Relaxed structures: Cu5Co3

In Cu5Co3, every Co atom was replaced by In, Sn, Ta or Pt. Each began in the structure of Cu5Co3, and the atoms and the lattice relaxed within its symmetry.

Cu5Co3 (P-6m2), spin-polarized, unstable to distortion according to a learned potential, relaxed in PBEsol (our DFT code):
{"group": "P-6m2", "cell": {"a": 3.97, "c": 6.99}, "sites": [["Co", "1b", 0, 0, 0.5], ["Co", "2i", "2/3", "1/3", 0.1598], ["Cu", "1a", 0, 0, 0], ["Cu", "1c", "1/3", "2/3", 0], ["Cu", "1f", "2/3", "1/3", 0.5], ["Cu", "2h", "1/3", "2/3", 0.3311]]}

Cu5Co3 (P-6m2), spin-polarized, unstable to distortion according to a learned potential, relaxed in r2SCAN (our DFT code):
{"group": "P-6m2", "cell": {"a": 4.006, "c": 7.158}, "sites": [["Co", "1b", 0, 0, 0.5], ["Co", "2i", "2/3", "1/3", 0.1683], ["Cu", "1a", 0, 0, 0], ["Cu", "1c", "1/3", "2/3", 0], ["Cu", "1f", "2/3", "1/3", 0.5], ["Cu", "2h", "1/3", "2/3", 0.332]]}

Cu5In3 (P-6m2), relaxed in PBEsol (our DFT code):
{"group": "P-6m2", "cell": {"a": 4.264, "c": 7.968}, "sites": [["Cu", "1a", 0, 0, 0], ["Cu", "1c", "1/3", "2/3", 0], ["Cu", "1f", "2/3", "1/3", 0.5], ["Cu", "2h", "1/3", "2/3", 0.3375], ["In", "1b", 0, 0, 0.5], ["In", "2i", "2/3", "1/3", 0.1788]]}

Cu5Sn3 (P-6m2), unstable to distortion according to a learned potential, relaxed in PBEsol (our DFT code):
{"group": "P-6m2", "cell": {"a": 4.279, "c": 8.284}, "sites": [["Cu", "1a", 0, 0, 0], ["Cu", "1c", "1/3", "2/3", 0], ["Cu", "1f", "2/3", "1/3", 0.5], ["Cu", "2h", "1/3", "2/3", 0.3394], ["Sn", "1b", 0, 0, 0.5], ["Sn", "2i", "2/3", "1/3", 0.1791]]}

Cu5Ta3 (P-6m2), unstable to distortion according to a learned potential, relaxed in PBEsol (our DFT code):
{"group": "P-6m2", "cell": {"a": 4.177, "c": 7.628}, "sites": [["Cu", "1a", 0, 0, 0], ["Cu", "1c", "1/3", "2/3", 0], ["Cu", "1f", "2/3", "1/3", 0.5], ["Cu", "2h", "1/3", "2/3", 0.3362], ["Ta", "1b", 0, 0, 0.5], ["Ta", "2i", "2/3", "1/3", 0.1734]]}

Cu5Pt3 (P-6m2), unstable to distortion according to a learned potential, relaxed in PBEsol (our DFT code):
{"group": "P-6m2", "cell": {"a": 4.092, "c": 7.485}, "sites": [["Cu", "1a", 0, 0, 0], ["Cu", "1c", "1/3", "2/3", 0], ["Cu", "1f", "2/3", "1/3", 0.5], ["Cu", "2h", "1/3", "2/3", 0.3324], ["Pt", "1b", 0, 0, 0.5], ["Pt", "2i", "2/3", "1/3", 0.174]]}

Cu5Pt3 (P-6m2), unstable to distortion according to a learned potential, relaxed in r2SCAN (our DFT code):
{"group": "P-6m2", "cell": {"a": 4.109, "c": 7.538}, "sites": [["Cu", "1a", 0, 0, 0], ["Cu", "1c", "1/3", "2/3", 0], ["Cu", "1f", "2/3", "1/3", 0.5], ["Cu", "2h", "1/3", "2/3", 0.3325], ["Pt", "1b", 0, 0, 0.5], ["Pt", "2i", "2/3", "1/3", 0.174]]}

Cu5Sn3 (P-6m2), held on the lattice of Cu5Co3, relaxed in PBE (VASP):
{"group": "P-6m2", "cell": {"a": 4.049, "c": 7.115}, "sites": [["Cu", "1a", 0, 0, 0], ["Cu", "1c", "1/3", "2/3", 0], ["Cu", "1f", "2/3", "1/3", 0.5], ["Cu", "2h", "1/3", "2/3", 0.332], ["Sn", "1b", 0, 0, 0.5], ["Sn", "2i", "2/3", "1/3", 0.179]]}

Cu5Sn3 (P-6m2), held on the lattice of Cu5Co3, relaxed in PBEsol (our DFT code):
{"group": "P-6m2", "cell": {"a": 3.97, "c": 6.99}, "sites": [["Cu", "1a", 0, 0, 0], ["Cu", "1c", "1/3", "2/3", 0], ["Cu", "1f", "2/3", "1/3", 0.5], ["Cu", "2h", "1/3", "2/3", 0.3321], ["Sn", "1b", 0, 0, 0.5], ["Sn", "2i", "2/3", "1/3", 0.179]]}
